Relaxed structures: NbMoCu2Al4

The Nb and Mo atoms of NbMoCu2Al4 were arranged in different patterns on the sites that they share. All patterns used one cell of 24 atoms with 6 of these sites, and the atoms and the lattice relaxed.

NbMoCu2Al4 (P-4m2), relaxed in r2SCAN+SOC:
{"group": "P-4m2", "cell": {"a": 3.67, "c": 8.664}, "sites": [["Al", "1b", 0.5, 0.5, 0], ["Al", "1d", 0, 0, 0.5], ["Al", "2g", 0, 0.5, 0.754], ["Cu", "2g", 0, 0.5, 0.2463], ["Mo", "1a", 0, 0, 0], ["Nb", "1c", 0.5, 0.5, 0.5]]}

NbMoCu2Al4 (C222), relaxed in PBEsol (doubtful: it relaxed to a cell whose proportions differ from the given one's by over 8%):
{"group": "C222", "cell": {"a": 5.183, "b": 15.527, "c": 8.608}, "sites": [["Al", "2b", 0, 0.5, 0], ["Al", "2d", 0, 0, 0.5], ["Al", "4g", 0, 0.169, 0], ["Al", "4h", 0, 0.3359, 0.5], ["Al", "4k", 0.25, 0.25, 0.7538], ["Al", "8l", 0.2382, 0.4168, 0.2499], ["Cu", "4k", 0.25, 0.25, 0.2456], ["Cu", "8l", 0.2408, 0.0833, 0.7495], ["Mo", "2c", 0, 0.5, 0.5], ["Mo", "4g", 0, 0.3347, 0], ["Nb", "2a", 0, 0, 0], ["Nb", "4h", 0, 0.1683, 0.5]]}

NbMoCu2Al4 (C222), relaxed in r2SCAN+SOC:
{"group": "C222", "cell": {"a": 5.19, "b": 15.543, "c": 8.679}, "sites": [["Al", "2b", 0, 0.5, 0], ["Al", "2d", 0, 0, 0.5], ["Al", "4g", 0, 0.1691, 0], ["Al", "4h", 0, 0.336, 0.5], ["Al", "4k", 0.25, 0.25, 0.7543], ["Al", "8l", 0.2369, 0.4168, 0.2501], ["Cu", "4k", 0.25, 0.25, 0.2447], ["Cu", "8l", 0.2393, 0.0833, 0.7493], ["Mo", "2c", 0, 0.5, 0.5], ["Mo", "4g", 0, 0.3349, 0], ["Nb", "2a", 0, 0, 0], ["Nb", "4h", 0, 0.1685, 0.5]]}

NbMoCu2Al4 (C2), relaxed in r2SCAN+SOC:
{"group": "C2", "cell": {"a": 5.192, "b": 15.581, "c": 8.649, "beta": 90.01}, "sites": [["Al", "2a", 0, 0.1694, 0], ["Al", "2a", 0, 0.5004, 0], ["Al", "2a", 0, 0.83, 0], ["Al", "2b", 0, 0.0032, 0.5], ["Al", "2b", 0, 0.3299, 0.5], ["Al", "2b", 0, 0.6673, 0.5], ["Al", "4c", 0.2422, 0.4146, 0.2479], ["Al", "4c", 0.2444, 0.2485, 0.752], ["Al", "4c", 0.2499, 0.0868, 0.25], ["Cu", "4c", 0.2446, 0.7503, 0.7519], ["Cu", "4c", 0.2452, 0.9167, 0.2478], ["Cu", "4c", 0.2497, 0.5828, 0.2504], ["Mo", "2a", 0, 0.335, 0], ["Mo", "2a", 0, 0.6652, 0], ["Mo", "2b", 0, 0.1666, 0.5], ["Nb", "2a", 0, 0.9997, 0], ["Nb", "2b", 0, 0.4982, 0.5], ["Nb", "2b", 0, 0.8356, 0.5]]}
